Relaxed structures: ZnGa2O4

In ZnGa2O4, one Zn atom in 4 was replaced by Ni, Ge or Bi. All runs used one cell of 28 atoms, in which the atoms and the lattice relaxed.

Ni substituting for Zn in ZnGa2O4 (Fd-3m), 1 in 4, spin-polarized, relaxed in r2SCAN (our DFT code):
{"group": "P-4m2", "cell": {"a": 5.906, "c": 8.273}, "sites": [["Ga", "4j", 0, 0.2497, 0.3744], ["Ga", "4k", 0.2502, 0.5, 0.1244], ["Ni", "1a", 0, 0, 0], ["O", "4j", 0, 0.2259, 0.6144], ["O", "4j", 0, 0.2748, 0.1334], ["O", "4k", 0.2256, 0.5, 0.364], ["O", "4k", 0.2745, 0.5, 0.8853], ["Zn", "1c", 0.5, 0.5, 0.5], ["Zn", "2g", 0, 0.5, 0.7506]]}

Ni substituting for Zn in ZnGa2O4 (Fd-3m), 1 in 4, spin-polarized, relaxed in PBEsol (our DFT code):
{"group": "P-4m2", "cell": {"a": 5.906, "c": 8.301}, "sites": [["Ga", "4j", 0, 0.2496, 0.3745], ["Ga", "4k", 0.2501, 0.5, 0.1243], ["Ni", "1a", 0, 0, 0], ["O", "4j", 0, 0.2268, 0.6143], ["O", "4j", 0, 0.273, 0.1333], ["O", "4k", 0.2265, 0.5, 0.3639], ["O", "4k", 0.2737, 0.5, 0.8854], ["Zn", "1c", 0.5, 0.5, 0.5], ["Zn", "2g", 0, 0.5, 0.7508]]}

Ni substituting for Zn in ZnGa2O4 (Fd-3m), 1 in 4, spin-polarized, relaxed in r2SCAN+rVV10 (our DFT code):
{"group": "P-4m2", "cell": {"a": 5.891, "c": 8.249}, "sites": [["Ga", "4j", 0, 0.2497, 0.3744], ["Ga", "4k", 0.2502, 0.5, 0.1244], ["Ni", "1a", 0, 0, 0], ["O", "4j", 0, 0.226, 0.6146], ["O", "4j", 0, 0.2747, 0.1331], ["O", "4k", 0.2258, 0.5, 0.3642], ["O", "4k", 0.2744, 0.5, 0.8851], ["Zn", "1c", 0.5, 0.5, 0.5], ["Zn", "2g", 0, 0.5, 0.7506]]}

Ge substituting for Zn in ZnGa2O4 (Fd-3m), 1 in 4, relaxed in r2SCAN (our DFT code):
{"group": "P-4m2", "cell": {"a": 5.942, "c": 8.424}, "sites": [["Ga", "4j", 0, 0.253, 0.3797], ["Ga", "4k", 0.2534, 0.5, 0.1297], ["Ge", "1a", 0, 0, 0], ["O", "4j", 0, 0.2257, 0.6136], ["O", "4j", 0, 0.2847, 0.147], ["O", "4k", 0.2285, 0.5, 0.3673], ["O", "4k", 0.273, 0.5, 0.8877], ["Zn", "1c", 0.5, 0.5, 0.5], ["Zn", "2g", 0, 0.5, 0.7491]]}

Ge substituting for Zn in ZnGa2O4 (Fd-3m), 1 in 4, relaxed in PBEsol (our DFT code):
{"group": "P-4m2", "cell": {"a": 5.951, "c": 8.433}, "sites": [["Ga", "4j", 0, 0.2531, 0.3797], ["Ga", "4k", 0.2535, 0.5, 0.1296], ["Ge", "1a", 0, 0, 0], ["O", "4j", 0, 0.2262, 0.614], ["O", "4j", 0, 0.2836, 0.1462], ["O", "4k", 0.2289, 0.5, 0.3674], ["O", "4k", 0.2724, 0.5, 0.8875], ["Zn", "1c", 0.5, 0.5, 0.5], ["Zn", "2g", 0, 0.5, 0.7492]]}

Ge substituting for Zn in ZnGa2O4 (Fd-3m), 1 in 4, relaxed in r2SCAN+rVV10 (our DFT code):
{"group": "P-4m2", "cell": {"a": 5.927, "c": 8.403}, "sites": [["Ga", "4j", 0, 0.253, 0.3797], ["Ga", "4k", 0.2535, 0.5, 0.1296], ["Ge", "1a", 0, 0, 0], ["O", "4j", 0, 0.2259, 0.6138], ["O", "4j", 0, 0.2844, 0.1469], ["O", "4k", 0.2287, 0.5, 0.3674], ["O", "4k", 0.2727, 0.5, 0.8877], ["Zn", "1c", 0.5, 0.5, 0.5], ["Zn", "2g", 0, 0.5, 0.7492]]}

Bi substituting for Zn in ZnGa2O4 (Fd-3m), 1 in 4, relaxed in r2SCAN (our DFT code):
{"group": "P-4m2", "cell": {"a": 6.007, "c": 8.543}, "sites": [["Bi", "1a", 0, 0, 0], ["Ga", "4j", 0, 0.2555, 0.3848], ["Ga", "4k", 0.259, 0.5, 0.1345], ["O", "4j", 0, 0.2232, 0.6145], ["O", "4j", 0, 0.2932, 0.1544], ["O", "4k", 0.2283, 0.5, 0.3692], ["O", "4k", 0.2717, 0.5, 0.889], ["Zn", "1c", 0.5, 0.5, 0.5], ["Zn", "2g", 0, 0.5, 0.7463]]}

Bi substituting for Zn in ZnGa2O4 (Fd-3m), 1 in 4, relaxed in PBEsol (our DFT code):
{"group": "P-4m2", "cell": {"a": 6.016, "c": 8.549}, "sites": [["Bi", "1a", 0, 0, 0], ["Ga", "4j", 0, 0.2555, 0.3848], ["Ga", "4k", 0.2593, 0.5, 0.1342], ["O", "4j", 0, 0.2237, 0.6151], ["O", "4j", 0, 0.2931, 0.1538], ["O", "4k", 0.2289, 0.5, 0.3692], ["O", "4k", 0.2707, 0.5, 0.889], ["Zn", "1c", 0.5, 0.5, 0.5], ["Zn", "2g", 0, 0.5, 0.7465]]}

Bi substituting for Zn in ZnGa2O4 (Fd-3m), 1 in 4, relaxed in vdW-DF3-opt1 (Quantum ESPRESSO):
{"group": "P-4m2", "cell": {"a": 6.033, "c": 8.568}, "sites": [["Bi", "1a", 0, 0, 0], ["Ga", "4j", 0, 0.2555, 0.3849], ["Ga", "4k", 0.2593, 0.5, 0.1342], ["O", "4j", 0, 0.2237, 0.6153], ["O", "4j", 0, 0.2929, 0.1536], ["O", "4k", 0.229, 0.5, 0.3693], ["O", "4k", 0.2704, 0.5, 0.889], ["Zn", "1c", 0.5, 0.5, 0.5], ["Zn", "2g", 0, 0.5, 0.7464]]}

Bi substituting for Zn in ZnGa2O4 (Fd-3m), 1 in 4, relaxed in r2SCAN+rVV10 (our DFT code):
{"group": "P-4m2", "cell": {"a": 5.99, "c": 8.522}, "sites": [["Bi", "1a", 0, 0, 0], ["Ga", "4j", 0, 0.2555, 0.3848], ["Ga", "4k", 0.2589, 0.5, 0.1344], ["O", "4j", 0, 0.2234, 0.6147], ["O", "4j", 0, 0.2932, 0.1545], ["O", "4k", 0.2286, 0.5, 0.3693], ["O", "4k", 0.2712, 0.5, 0.8891], ["Zn", "1c", 0.5, 0.5, 0.5], ["Zn", "2g", 0, 0.5, 0.7464]]}
